Relaxed structures: Ba3N

In Ba3N, every N atom was replaced by C or P. Each began in the structure of Ba3N, and the atoms and the lattice relaxed within its symmetry.

Ba3N (P63/mcm), relaxed in PBEsol (VASP) (doubtful):
{"group": "P6_3/mcm", "cell": {"a": 7.536, "c": 6.895}, "sites": [["Ba", "6g", 0, 0.2719, 0.25], ["N", "2b", 0, 0, 0]]}

Ba3N (P63/mcm), relaxed in AM05 (SIESTA):
{"group": "P6_3/mcm", "cell": {"a": 7.351, "c": 6.883}, "sites": [["Ba", "6g", 0, 0.2799, 0.25], ["N", "2b", 0, 0, 0]]}

Ba3C (P63/mcm), relaxed in PBEsol (VASP):
{"group": "P6_3/mcm", "cell": {"a": 7.54, "c": 7.168}, "sites": [["Ba", "6g", 0, 0.275, 0.25], ["C", "2b", 0, 0, 0]]}

Ba3C (P63/mcm), relaxed in AM05 (SIESTA):
{"group": "P6_3/mcm", "cell": {"a": 7.335, "c": 7.171}, "sites": [["Ba", "6g", 0, 0.2839, 0.25], ["C", "2b", 0, 0, 0]]}

Ba3P (P63/mcm), relaxed in AM05 (SIESTA):
{"group": "P6_3/mcm", "cell": {"a": 7.696, "c": 7.894}, "sites": [["Ba", "6g", 0, 0.3086, 0.25], ["P", "2b", 0, 0, 0]]}

Ba3C (P63/mcm), held on the lattice of Ba3N, relaxed in PBEsol (VASP):
{"group": "P6_3/mcm", "cell": {"a": 7.535, "c": 6.895}, "sites": [["Ba", "6g", 0, 0.2774, 0.25], ["C", "2b", 0, 0, 0]]}

Ba3C (P63/mcm), held on the lattice of Ba3N, relaxed in AM05 (SIESTA):
{"group": "P6_3/mcm", "cell": {"a": 7.35, "c": 6.885}, "sites": [["Ba", "6g", 0, 0.2859, 0.25], ["C", "2b", 0, 0, 0]]}
